Relaxed structures: BaPd6Ge4

In BaPd6Ge4, one Ge atom in 12 (9-fold site) was replaced by Si, Ga or In. All runs used one cell of 33 atoms, in which the atoms and the lattice relaxed.

BaPd6Ge4 (P-6m2), relaxed in HSE06:
{"group": "P-6m2", "cell": {"a": 7.254, "c": 4.165}, "sites": [["Ba", "1a", 0, 0, 0], ["Ge", "1e", "2/3", "1/3", 0], ["Ge", "3k", 0.2034, 0.4069, 0.5], ["Pd", "3j", 0.07, 0.535, 0], ["Pd", "3k", 0.4081, 0.2041, 0.5]]}

Si substituting for Ge (9-fold site) in BaPd6Ge4 (P-6m2), 1 in 12, relaxed in r2SCAN:
{"group": "R32", "cell": {"a": 12.589, "c": 12.414}, "sites": [["Ba", "9e", 0, 0.6652, 0.5], ["Ge", "6c", 0, 0, 0.1681], ["Ge", "9d", 0, 0.4648, 0], ["Ge", "18f", 0, 0.4639, 0.6673], ["Pd", "9d", 0, 0.8712, 0], ["Pd", "9e", 0, 0.1968, 0.5], ["Pd", "18f", 0.0003, 0.8723, 0.6625], ["Pd", "18f", 0.0013, 0.2028, 0.1675], ["Si", "3b", 0, 0, 0.5]]}

Si substituting for Ge (9-fold site) in BaPd6Ge4 (P-6m2), 1 in 12, relaxed in PBEsol:
{"group": "R32", "cell": {"a": 12.58, "c": 12.101}, "sites": [["Ba", "9d", 0, 0.6654, 0], ["Ge", "6c", 0, 0, 0.332], ["Ge", "9e", 0, 0.4681, 0.5], ["Ge", "18f", 0, 0.4674, 0.8328], ["Pd", "9d", 0, 0.1979, 0], ["Pd", "9e", 0, 0.871, 0.5], ["Pd", "18f", 0.0001, 0.872, 0.1627], ["Pd", "18f", 0.0009, 0.2026, 0.6674], ["Si", "3a", 0, 0, 0]]}

Si substituting for Ge (9-fold site) in BaPd6Ge4 (P-6m2), 1 in 12, relaxed in HSE06:
{"group": "R32", "cell": {"a": 12.547, "c": 12.449}, "sites": [["Ba", "9e", 0, 0.6653, 0.5], ["Ge", "6c", 0, 0, 0.1679], ["Ge", "9d", 0, 0.464, 0], ["Ge", "18f", 0, 0.4631, 0.3326], ["Pd", "9d", 0, 0.8708, 0], ["Pd", "9e", 0, 0.1966, 0.5], ["Pd", "18f", 0.0003, 0.8719, 0.663], ["Pd", "18f", 0.0013, 0.2028, 0.1675], ["Si", "3b", 0, 0, 0.5]]}

Ga substituting for Ge (9-fold site) in BaPd6Ge4 (P-6m2), 1 in 12, relaxed in r2SCAN:
{"group": "R32", "cell": {"a": 12.626, "c": 12.395}, "sites": [["Ba", "9d", 0, 0.6669, 0], ["Ga", "3a", 0, 0, 0], ["Ge", "6c", 0, 0, 0.3333], ["Ge", "9e", 0, 0.4639, 0.5], ["Ge", "18f", 0, 0.4642, 0.167], ["Pd", "9d", 0, 0.2032, 0], ["Pd", "9e", 0, 0.8711, 0.5], ["Pd", "18f", 0.0004, 0.8712, 0.833], ["Pd", "18f", 0.0008, 0.2014, 0.3331]]}

Ga substituting for Ge (9-fold site) in BaPd6Ge4 (P-6m2), 1 in 12, relaxed in PBEsol:
{"group": "R32", "cell": {"a": 12.601, "c": 12.121}, "sites": [["Ba", "9d", 0, 0.667, 0], ["Ga", "3a", 0, 0, 0], ["Ge", "6c", 0, 0, 0.3333], ["Ge", "9e", 0, 0.4669, 0.5], ["Ge", "18f", 0, 0.4673, 0.8331], ["Pd", "9d", 0, 0.2032, 0], ["Pd", "9e", 0, 0.8709, 0.5], ["Pd", "18f", 0.0003, 0.8709, 0.8328], ["Pd", "18f", 0.0006, 0.2016, 0.3331]]}

Ga substituting for Ge (9-fold site) in BaPd6Ge4 (P-6m2), 1 in 12, relaxed in HSE06:
{"group": "R32", "cell": {"a": 12.606, "c": 12.398}, "sites": [["Ba", "9e", 0, 0.6671, 0.5], ["Ga", "3b", 0, 0, 0.5], ["Ge", "6c", 0, 0, 0.1665], ["Ge", "9d", 0, 0.4632, 0], ["Ge", "18f", 0.0002, 0.4637, 0.6669], ["Pd", "9d", 0, 0.8708, 0], ["Pd", "9e", 0, 0.2038, 0.5], ["Pd", "18f", 0.0005, 0.8709, 0.3324], ["Pd", "18f", 0.0011, 0.2014, 0.8332]]}

In substituting for Ge (9-fold site) in BaPd6Ge4 (P-6m2), 1 in 12, relaxed in r2SCAN:
{"group": "R32", "cell": {"a": 12.657, "c": 12.532}, "sites": [["Ba", "9d", 0, 0.6705, 0], ["Ge", "6c", 0, 0, 0.3367], ["Ge", "9e", 0, 0.462, 0.5], ["Ge", "18f", 0.0007, 0.4649, 0.8347], ["In", "3a", 0, 0, 0], ["Pd", "9d", 0, 0.2126, 0], ["Pd", "9e", 0, 0.8706, 0.5], ["Pd", "18f", 0.0018, 0.8702, 0.8248], ["Pd", "18f", 0.0041, 0.2018, 0.3355]]}

In substituting for Ge (9-fold site) in BaPd6Ge4 (P-6m2), 1 in 12, relaxed in PBEsol:
{"group": "R32", "cell": {"a": 12.618, "c": 12.274}, "sites": [["Ba", "9e", 0, 0.6704, 0.5], ["Ge", "6c", 0, 0, 0.1634], ["Ge", "9d", 0, 0.4649, 0], ["Ge", "18f", 0.0005, 0.4674, 0.3345], ["In", "3b", 0, 0, 0.5], ["Pd", "9d", 0, 0.8704, 0], ["Pd", "9e", 0, 0.2116, 0.5], ["Pd", "18f", 0.0014, 0.8696, 0.3247], ["Pd", "18f", 0.0032, 0.202, 0.8353]]}

In substituting for Ge (9-fold site) in BaPd6Ge4 (P-6m2), 1 in 12, relaxed in HSE06:
{"group": "R32", "cell": {"a": 12.628, "c": 12.559}, "sites": [["Ba", "9e", 0, 0.6705, 0.5], ["Ge", "6c", 0, 0, 0.1632], ["Ge", "9d", 0, 0.461, 0], ["Ge", "18f", 0.0007, 0.4639, 0.3349], ["In", "3b", 0, 0, 0.5], ["Pd", "9d", 0, 0.8703, 0], ["Pd", "9e", 0, 0.2132, 0.5], ["Pd", "18f", 0.002, 0.8699, 0.3246], ["Pd", "18f", 0.0043, 0.2018, 0.8358]]}
